Crystal record: Hf2NbCN2 (P3m1)

The starting structure is that of HfN (Fm-3m), with 1/3 of the N replaced by C and 1/3 of the Hf replaced by Nb in one ordered arrangement.

The geometry is from PBEsol (our DFT code, 420 eV cutoff) under symmetry constraints. Values from the machine-learned potential PET-OMAD-S follow a separate relaxation.

Computing times, on virtual CPUs of a shared Intel Xeon (Granite Rapids) server
Method | k-points | One run
PBEsol (our DFT code) | 13×13×5 | 95 s on 1 CPU
r2SCAN (our DFT code) | 13×13×5 | 56 s on 1 CPU
PET-OMAD-S | n/a | under 1 s on 1 CPU
One run is the wall time to compute the 6-atom cell from scratch, at fixed geometry with those k-points, plus any analysis of its bands, orbitals and charges, which differs between methods.

The formation energy's elemental references include diamond-cubic C. The plasma energy is the unscreened one, from the bands' slopes on the Fermi surface, which was sampled on a fine grid of its own, and not on the k-mesh. It is not the plasmon's energy, which is shifted by transitions between bands. Among metals that have been measured, Drude fits to optical data mostly come within 10% of such values for simple and noble metals. They are up to about 40% lower for transition metals and their compounds, and lower still for strongly correlated ones. The mean over directions is a root mean square. Spin-orbit coupling can matter with Hf: in tests on metals with 5d elements, it lowered the plasma energy by 5% typically and 17% at most. The product ρλ of resistivity and mean free path follows from the Fermi surface alone, which was sampled on a fine grid of its own, and not on the k-mesh. It assumes one mean free path λ for all electrons, and gives neither ρ nor λ by itself. The smaller it is, the less resistivity a thin film's or wire's surfaces add. As a guide to real films it is rough: among metals that have been measured, fits to resistivity against thickness match it for some, and are larger for most, at times tenfold. The mean over directions is a harmonic one. Spin-orbit coupling can matter with Hf: in tests on W and Pt, it raised ρλ by 10 to 25%.

{"space_group": "P3m1 (No. 156)", "abc_angstrom": [3.184, 3.184, 7.758], "angles": [90, 90, 120], "sites": [["C", "1c", 0.6667, 0.3333, 0.8292], ["N", "1b", 0.3333, 0.6667, 0.1724], ["N", "1a", 0, 0, 0.4966], ["Nb", "1b", 0.3333, 0.6667, 0.6692], ["Hf", "1a", 0, 0, 0.9926], ["Hf", "1c", 0.6667, 0.3333, 0.34]]}

Formation energy (eV/atom): PBEsol gives −1.445, PET-OMAD-S gives −1.497
Volume per atom (Å³): PBEsol gives 11.35, PET-OMAD-S gives 11.35
Drude plasma energy (mean over directions), in eV: PBEsol gives 6.66
Resistivity times mean free path, ρλ (mean over directions), in 10⁻¹⁶ Ω m²: PBEsol gives 9.03

It has no band gap in PBEsol, and the states at the Fermi level are mainly Hf d and Nb d.

At 0 K, PBEsol in the program VASP finds no imaginary vibration at the zone centre, though PET-OMAD-S finds it unstable, with imaginary vibration in a supercell of 24 atoms (down to 127i cm⁻¹).